IrCo2Cu2Al10 (P4mm)

This crystal was modelled from IrRh2Cu2Al10 (P4mm; itself made from Al2Cu by substitution) by replacing Rh by Co.

How was it computed?
Structure relaxed by PBEsol in the program VASP. Also run on that structure: rSCAN (VASP). Relaxed separately: the machine-learned potential PET-OMat-S.

Computing times, on virtual CPUs of a shared server
Method | k-points | One run
PBEsol (VASP) | 7×7×2 | 2.3 min on 4 CPUs
rSCAN (VASP) | 7×7×2 | 18 min on 2 CPUs
PET-OMat-S | n/a | under 1 s on 1 CPU
One run is the wall time to compute the 15-atom cell from scratch, at fixed geometry with those k-points, plus any analysis of its bands, orbitals and charges, which differs between methods.

The density of states is a broadened average over interpolated bands, and can be 20% or more from the value at the Fermi level itself. The properties listed below are for a state with no moment on Co.

Where are the atoms?
The crystal is tetragonal (P4mm). Its primitive cell in POSCAR format:
IrCo2Cu2Al10
1.0
2.9469 0 2.9469
2.9469 0 -2.9469
0 13.4719 0
Al Cu Co Ir
10 2 2 1
Direct
0.5 0 0.106
0 0.5 0.106
0.5 0 0.2982
0 0.5 0.2982
0.5 0 0.5033
0 0.5 0.5033
0.5 0 0.694
0 0.5 0.694
0.5 0 0.8988
0 0.5 0.8988
0 0 0.4002
0 0 0.7949
0 0 0.2063
0 0 0.598
0 0 0.9999

What is known of its stability?
At 0 K, PET-OMat-S finds it unstable, with imaginary vibration in a supercell of 60 atoms (down to 153i cm⁻¹).

What does the calculation predict?
Property | Method and value
Formation energy (eV/atom) | PBEsol gives −0.307, PET-OMat-S gives −0.308
Volume per atom (Å³) | PBEsol gives 15.60, PET-OMat-S gives 15.99
Bulk modulus (GPa) | PET-OMat-S gives 110
Density of states within 0.4 eV of E_F (states/eV per atom) | PBEsol gives 0.45, rSCAN gives 0.41

It has no band gap in PBEsol.